Relaxed structures: HfPtGe

Films of HfPtGe with (110) faces were cut to different thicknesses. Each has the bulk's composition, and bare surfaces. Indices refer to the conventional cell of the ordered crystal (F-43m). The in-plane lattice was held at the bulk's, and all atoms relaxed.

The (110) surface of HfPtGe (F-43m), 4.3 Å film, relaxed in PBEsol (Quantum ESPRESSO):
6
Lattice="6.1056 0 0 0 4.3173 0 0 0 15.1567" pbc="T T F"
Ge 6.043 2.159 6.421
Pt 1.533 0 6.477
Hf 3.109 2.159 6.681
Hf 0.056 0 8.476
Ge 2.99 0 8.735
Pt 4.586 2.159 8.679

The (110) surface of HfPtGe (F-43m), 6.5 Å film, relaxed in PBEsol (Quantum ESPRESSO):
9
Lattice="6.1056 0 0 0 4.3173 0 0 0 17.3134" pbc="T T F"
Ge 0.018 2.159 6.436
Hf 3.09 2.159 6.482
Pt 1.553 0 6.61
Ge 3.038 0 8.657
Hf 6.058 0 8.657
Pt 4.478 2.159 8.657
Pt 1.553 0 10.703
Hf 3.09 2.159 10.831
Ge 0.018 2.159 10.878

The (110) surface of HfPtGe (F-43m), 8.6 Å film, relaxed in PBEsol (Quantum ESPRESSO):
12
Lattice="6.1056 0 0 0 4.3173 0 0 0 19.4701" pbc="T T F"
Ge 6.083 2.159 6.411
Hf 3.128 2.159 6.513
Pt 1.577 0 6.599
Hf 6.075 0 8.605
Ge 3.044 0 8.669
Pt 4.516 2.159 8.684
Pt 1.463 0 10.786
Ge 6.097 2.159 10.801
Hf 3.022 2.159 10.865
Pt 4.63 2.159 12.871
Hf 0.075 0 12.957
Ge 3.03 0 13.059

The (110) surface of HfPtGe (F-43m), 10.8 Å film, relaxed in PBEsol (Quantum ESPRESSO):
15
Lattice="6.1056 0 0 0 4.3173 0 0 0 21.6269" pbc="T T F"
Ge 0.079 2.159 6.498
Hf 3.118 2.159 6.478
Pt 1.586 0 6.613
Hf 6.062 0 8.632
Ge 3.038 0 8.67
Pt 4.505 2.159 8.657
Pt 1.489 0 10.813
Hf 2.993 2.159 10.813
Ge 6.062 2.159 10.813
Ge 3.038 0 12.957
Hf 6.062 0 12.995
Pt 4.505 2.159 12.97
Pt 1.586 0 15.014
Ge 0.079 2.159 15.129
Hf 3.118 2.159 15.149
